Relaxed structures: Ag5NiSn2

Biaxial strain was applied to Ag5NiSn2 in the (100) plane. Positive strain is tensile. Indices refer to the conventional cell of the ordered crystal (Pmmn). The atoms and the rest of the lattice relaxed, so that the only stress is the imposed one.

Ag5NiSn2 (Pmmn), -1.6% biaxial strain in the (100) plane, relaxed in PBEsol (VASP):
{"group": "Pmmn", "origin": 2, "cell": {"a": 4.733, "b": 5.654, "c": 10.108}, "sites": [["Ag", "2b", 0.25, 0.75, 0.3346], ["Ag", "4e", 0.25, 0.5022, 0.0742], ["Ag", "4e", 0.25, 0.5026, 0.5808], ["Ni", "2b", 0.25, 0.75, 0.824], ["Sn", "2a", 0.25, 0.25, 0.3175], ["Sn", "2a", 0.25, 0.25, 0.8313]]}

Ag5NiSn2 (Pmmn), -0.8% biaxial strain in the (100) plane, relaxed in PBEsol (VASP):
{"group": "Pmmn", "origin": 2, "cell": {"a": 4.692, "b": 5.7, "c": 10.191}, "sites": [["Ag", "2b", 0.25, 0.75, 0.3353], ["Ag", "4e", 0.25, 0.5017, 0.0747], ["Ag", "4e", 0.25, 0.503, 0.5809], ["Ni", "2b", 0.25, 0.75, 0.8239], ["Sn", "2a", 0.25, 0.25, 0.3168], ["Sn", "2a", 0.25, 0.25, 0.8316]]}

Ag5NiSn2 (Pmmn), +0.8% biaxial strain in the (100) plane, relaxed in PBEsol (VASP):
{"group": "Pmmn", "origin": 2, "cell": {"a": 4.61, "b": 5.792, "c": 10.355}, "sites": [["Ag", "2b", 0.25, 0.75, 0.3367], ["Ag", "4e", 0.25, 0.5004, 0.0756], ["Ag", "4e", 0.25, 0.504, 0.5814], ["Ni", "2b", 0.25, 0.75, 0.8245], ["Sn", "2a", 0.25, 0.25, 0.3151], ["Sn", "2a", 0.25, 0.25, 0.8318]]}

Ag5NiSn2 (Pmmn), +1.6% biaxial strain in the (100) plane, relaxed in PBEsol (VASP):
{"group": "Pmmn", "origin": 2, "cell": {"a": 4.571, "b": 5.838, "c": 10.437}, "sites": [["Ag", "2b", 0.25, 0.75, 0.3375], ["Ag", "4e", 0.25, 0.0004, 0.076], ["Ag", "4e", 0.25, 0.5047, 0.5817], ["Ni", "2b", 0.25, 0.75, 0.825], ["Sn", "2a", 0.25, 0.25, 0.3141], ["Sn", "2a", 0.25, 0.25, 0.8318]]}

Ag5NiSn2 (Pmmn), +1.6% biaxial strain in the (100) plane, other dimensions held, relaxed in PBEsol (VASP):
{"group": "Pmmn", "origin": 2, "cell": {"a": 4.651, "b": 5.838, "c": 10.437}, "sites": [["Ag", "2b", 0.25, 0.75, 0.3376], ["Ag", "4e", 0.25, 0.5006, 0.0752], ["Ag", "4e", 0.25, 0.5042, 0.5815], ["Ni", "2b", 0.25, 0.75, 0.824], ["Sn", "2a", 0.25, 0.25, 0.3143], ["Sn", "2a", 0.25, 0.25, 0.8316]]}
